Magnetic moments of Co2NiPAs2 (Cmc21)

The starting structure is that of NiP (Cmc21), with the Ni on one of its sites replaced by Co, and the P on one of its sites replaced by As.

VASP relaxed the atoms and the lattice in PBE, with PBE PAW potentials (P, Co, Ni_pv, As), a 520 eV cutoff, Gaussian smearing of 0.1 eV and 5×5×5 k-points along the computed cell's own vectors. The spins are collinear and spin–orbit coupling is left out, so no moment has an orbital part. An atom's moment is the part within a sphere round it, so the atoms' moments needn't add up to the cell's.

Computing times, on virtual CPUs of a shared server
Method | k-points | Work | Runs | Total CPU time
PBE (VASP) | 5×5×5 | 1 cell of 12 atoms, relaxed | 6 | 3.6 h
A total includes any relaxation, mostly from another method's geometry, and further runs for band edges, spin states, other properties or references, whose cells and meshes can differ.

The PBE formation energy is against the pure elements, each relaxed by the same method, and has no fitted corrections. In a test on known compounds, such values lay typically 0.05 eV per atom from measured enthalpies, and over 0.18 in one case of ten. It doesn't show whether the crystal is stable against other compounds.

The crystal is orthorhombic (Cmc21). Its 12-atom cell in extended XYZ format, in Å:
12
Lattice="5.164 -3.0116 0 5.164 3.0116 0 0 0 5.1284" pbc="T T T"
P 5.164 1.137 3.487
P 5.164 -1.137 0.922
Co 6.516 -0.322 4.552
Co 3.812 -0.322 4.552
Co 3.812 0.322 1.988
Co 6.516 0.322 1.988
Ni 5.164 2.749 1.815
Ni 5.164 -2.749 4.379
As 6.931 -1.899 2.871
As 3.396 -1.899 2.871
As 3.396 1.899 0.307
As 6.931 1.899 0.307

Spin moments in μB, in the same order of atoms:
PBE: 0.00 0.00 0.00 0.00 0.00 0.00 0.00 0.00 0.00 0.00 0.00 0.00

Net spin moment of the 12-atom cell: PBE gives 0.00 μB
Formation energy: PBE gives −0.396 eV/atom
Volume: PBE gives 13.29 Å³ per atom

In PBE the state given has no atom with a moment of 0.1 μB or more, and no gap or one of under 0.1 eV. Its spins started with sizes of 2.5 μB on Co and 1.5 μB on Ni. The crystal was first relaxed from a start with parallel spins, and two other patterns of signs were then tried at that geometry. Both ended with much the same moments as the first. An order that wasn't tried may lie lower. The relaxation kept the symmetry of the atoms and their starting spins. Any distortions of under 0.02 Å were then averaged out.